Relaxed structures: NbCo2Al

Shear strain was applied to NbCo2Al between [001] and [110]. The strain is the decrease of the right angle between them, in hundredths of a radian. Only the atoms relaxed in the strained cells.

NbCo2Al (Fm-3m), +1.5% shear strain between [001] and [110], spin-polarized, relaxed in r2SCAN (our DFT code):
{"group": "C2/m", "cell": {"a": 7.218, "b": 4.197, "c": 4.197, "beta": 124.69}, "sites": [["Al", "2d", 0, 0.5, 0.5], ["Co", "4i", 0.25, 0, 0.7493], ["Nb", "2a", 0, 0, 0]]}

NbCo2Al (Fm-3m), +1.5% shear strain between [001] and [110], spin-polarized, relaxed in PBEsol (our DFT code):
{"group": "C2/m", "cell": {"a": 7.169, "b": 4.169, "c": 4.169, "beta": 124.69}, "sites": [["Al", "2d", 0, 0.5, 0.5], ["Co", "4i", 0.25, 0, 0.7493], ["Nb", "2a", 0, 0, 0]]}

NbCo2Al (Fm-3m), +1.5% shear strain between [001] and [110], spin-polarized, relaxed in r2SCAN+rVV10 (our DFT code):
{"group": "C2/m", "cell": {"a": 7.201, "b": 4.187, "c": 4.187, "beta": 124.69}, "sites": [["Al", "2d", 0, 0.5, 0.5], ["Co", "4i", 0.25, 0, 0.7493], ["Nb", "2a", 0, 0, 0]]}

NbCo2Al (Fm-3m), +3% shear strain between [001] and [110], spin-polarized, relaxed in r2SCAN (our DFT code):
{"group": "C2/m", "cell": {"a": 7.166, "b": 4.197, "c": 4.197, "beta": 124.11}, "sites": [["Al", "2d", 0, 0.5, 0.5], ["Co", "4i", 0.25, 0, 0.7485], ["Nb", "2a", 0, 0, 0]]}

NbCo2Al (Fm-3m), +3% shear strain between [001] and [110], spin-polarized, relaxed in PBEsol (our DFT code):
{"group": "C2/m", "cell": {"a": 7.118, "b": 4.169, "c": 4.169, "beta": 124.11}, "sites": [["Al", "2d", 0, 0.5, 0.5], ["Co", "4i", 0.25, 0, 0.7486], ["Nb", "2a", 0, 0, 0]]}

NbCo2Al (Fm-3m), +3% shear strain between [001] and [110], spin-polarized, relaxed in r2SCAN+rVV10 (our DFT code):
{"group": "C2/m", "cell": {"a": 7.149, "b": 4.187, "c": 4.187, "beta": 124.11}, "sites": [["Al", "2d", 0, 0.5, 0.5], ["Co", "4i", 0.25, 0, 0.7485], ["Nb", "2a", 0, 0, 0]]}

NbCo2Al (Fm-3m), +4.5% shear strain between [001] and [110], spin-polarized, relaxed in r2SCAN (our DFT code):
{"group": "C2/m", "cell": {"a": 7.115, "b": 4.197, "c": 4.198, "beta": 123.54}, "sites": [["Al", "2d", 0, 0.5, 0.5], ["Co", "4i", 0.2499, 0, 0.7478], ["Nb", "2a", 0, 0, 0]]}

NbCo2Al (Fm-3m), +4.5% shear strain between [001] and [110], spin-polarized, relaxed in PBEsol (our DFT code):
{"group": "C2/m", "cell": {"a": 7.067, "b": 4.169, "c": 4.17, "beta": 123.54}, "sites": [["Al", "2d", 0, 0.5, 0.5], ["Co", "4i", 0.2499, 0, 0.7479], ["Nb", "2a", 0, 0, 0]]}

NbCo2Al (Fm-3m), +4.5% shear strain between [001] and [110], spin-polarized, relaxed in r2SCAN+rVV10 (our DFT code):
{"group": "C2/m", "cell": {"a": 7.098, "b": 4.187, "c": 4.188, "beta": 123.54}, "sites": [["Al", "2d", 0, 0.5, 0.5], ["Co", "4i", 0.2499, 0, 0.7478], ["Nb", "2a", 0, 0, 0]]}

NbCo2Al (Fm-3m), +4.5% shear strain between [001] and [110], spin-polarized, relaxed in TM (VASP):
{"group": "C2/m", "cell": {"a": 7.086, "b": 4.179, "c": 4.181, "beta": 123.54}, "sites": [["Al", "2d", 0, 0.5, 0.5], ["Co", "4i", 0.25, 0, 0.7474], ["Nb", "2a", 0, 0, 0]]}

NbCo2Al (Fm-3m), +4.5% shear strain between [001] and [110], spin-polarized, relaxed in HSE06 (our DFT code):
{"group": "C2/m", "cell": {"a": 7.139, "b": 4.211, "c": 4.212, "beta": 123.54}, "sites": [["Al", "2d", 0, 0.5, 0.5], ["Co", "4i", 0.2499, 0, 0.7471], ["Nb", "2a", 0, 0, 0]]}
